Relaxed structures: NaLaZr2O6

Biaxial strain was applied to NaLaZr2O6 in the (010) plane. Positive strain is tensile. Indices refer to the conventional cell of the ordered crystal (Pmma). The atoms and the rest of the lattice relaxed, so that the only stress is the imposed one.

NaLaZr2O6 (Pmma), unstable to distortion according to a learned potential, relaxed in r2SCAN (VASP):
{"group": "Pmma", "cell": {"a": 5.767, "b": 8.154, "c": 5.731}, "sites": [["La", "2f", 0.25, 0.5, 0.7531], ["Na", "2e", 0.25, 0, 0.7236], ["O", "2e", 0.25, 0, 0.1395], ["O", "2f", 0.25, 0.5, 0.3435], ["O", "4g", 0, 0.3178, 0], ["O", "4h", 0, 0.2141, 0.5], ["Zr", "4k", 0.25, 0.2365, 0.2469]]}

NaLaZr2O6 (Pmma), unstable to distortion according to a learned potential, relaxed in PBE (Quantum ESPRESSO):
{"group": "Pmma", "cell": {"a": 5.805, "b": 8.214, "c": 5.761}, "sites": [["La", "2f", 0.25, 0.5, 0.7542], ["Na", "2e", 0.25, 0, 0.7265], ["O", "2e", 0.25, 0, 0.146], ["O", "2f", 0.25, 0.5, 0.3449], ["O", "4g", 0, 0.3174, 0], ["O", "4h", 0, 0.2158, 0.5], ["Zr", "4k", 0.25, 0.2373, 0.2483]]}

NaLaZr2O6 (Pmma), +1.2% biaxial strain in the (010) plane, relaxed in r2SCAN (VASP):
{"group": "Pmma", "cell": {"a": 5.837, "b": 8.091, "c": 5.799}, "sites": [["La", "2f", 0.25, 0.5, 0.7544], ["Na", "2e", 0.25, 0, 0.7281], ["O", "2e", 0.25, 0, 0.1426], ["O", "2f", 0.25, 0.5, 0.3448], ["O", "4g", 0, 0.3171, 0], ["O", "4h", 0, 0.2158, 0.5], ["Zr", "4k", 0.25, 0.238, 0.2492]]}

NaLaZr2O6 (Pmma), +1.2% biaxial strain in the (010) plane, relaxed in PBE (Quantum ESPRESSO):
{"group": "Pmma", "cell": {"a": 5.875, "b": 8.15, "c": 5.83}, "sites": [["La", "2f", 0.25, 0.5, 0.7562], ["Na", "2e", 0.25, 0, 0.7311], ["O", "2e", 0.25, 0, 0.1489], ["O", "2f", 0.25, 0.5, 0.3464], ["O", "4g", 0, 0.3168, 0], ["O", "4h", 0, 0.2171, 0.5], ["Zr", "4k", 0.25, 0.2388, 0.2508]]}

NaLaZr2O6 (Pmma), +2.4% biaxial strain in the (010) plane, relaxed in r2SCAN (VASP):
{"group": "Pmma", "cell": {"a": 5.906, "b": 8.036, "c": 5.868}, "sites": [["La", "2f", 0.25, 0.5, 0.7567], ["Na", "2e", 0.25, 0, 0.7317], ["O", "2e", 0.25, 0, 0.1452], ["O", "2f", 0.25, 0.5, 0.3463], ["O", "4g", 0, 0.3166, 0], ["O", "4h", 0, 0.217, 0.5], ["Zr", "4k", 0.25, 0.2393, 0.2516]]}

NaLaZr2O6 (Pmma), +2.4% biaxial strain in the (010) plane, relaxed in PBE (Quantum ESPRESSO):
{"group": "Pmma", "cell": {"a": 5.944, "b": 8.093, "c": 5.899}, "sites": [["La", "2f", 0.25, 0.5, 0.7591], ["Na", "2e", 0.25, 0, 0.7359], ["O", "2e", 0.25, 0, 0.1517], ["O", "2f", 0.25, 0.5, 0.348], ["O", "4g", 0, 0.3164, 0], ["O", "4h", 0, 0.218, 0.5], ["Zr", "4k", 0.25, 0.24, 0.2536]]}

NaLaZr2O6 (Pmma), +3.6% biaxial strain in the (010) plane, relaxed in r2SCAN (VASP):
{"group": "Pmma", "cell": {"a": 5.975, "b": 7.988, "c": 5.937}, "sites": [["La", "2f", 0.25, 0.5, 0.7599], ["Na", "2e", 0.25, 0, 0.738], ["O", "2e", 0.25, 0, 0.1483], ["O", "2f", 0.25, 0.5, 0.3477], ["O", "4g", 0, 0.3161, 0], ["O", "4h", 0, 0.218, 0.5], ["Zr", "4k", 0.25, 0.2403, 0.2546]]}

NaLaZr2O6 (Pmma), +3.6% biaxial strain in the (010) plane, relaxed in PBE (Quantum ESPRESSO):
{"group": "Pmma", "cell": {"a": 6.014, "b": 8.043, "c": 5.969}, "sites": [["La", "2f", 0.25, 0.5, 0.7633], ["Na", "2e", 0.25, 0, 0.7417], ["O", "2e", 0.25, 0, 0.1545], ["O", "2f", 0.25, 0.5, 0.3495], ["O", "4g", 0, 0.316, 0], ["O", "4h", 0, 0.2185, 0.5], ["Zr", "4k", 0.25, 0.2409, 0.257]]}

NaLaZr2O6 (Pmma), +3.6% biaxial strain in the (010) plane, other dimensions held, relaxed in r2SCAN (VASP):
{"group": "Pmma", "cell": {"a": 5.975, "b": 8.154, "c": 5.937}, "sites": [["La", "2f", 0.25, 0.5, 0.7586], ["Na", "2e", 0.25, 0, 0.7393], ["O", "2e", 0.25, 0, 0.1608], ["O", "2f", 0.25, 0.5, 0.3459], ["O", "4g", 0, 0.3158, 0], ["O", "4h", 0, 0.2226, 0.5], ["Zr", "4k", 0.25, 0.2412, 0.2545]]}

NaLaZr2O6 (Pmma), +3.6% biaxial strain in the (010) plane, other dimensions held, relaxed in PBE (Quantum ESPRESSO):
{"group": "Pmma", "cell": {"a": 6.014, "b": 8.214, "c": 5.969}, "sites": [["La", "2f", 0.25, 0.5, 0.7618], ["Na", "2e", 0.25, 0, 0.7415], ["O", "2e", 0.25, 0, 0.1667], ["O", "2f", 0.25, 0.5, 0.3479], ["O", "4g", 0, 0.3159, 0], ["O", "4h", 0, 0.2229, 0.5], ["Zr", "4k", 0.25, 0.2418, 0.2567]]}
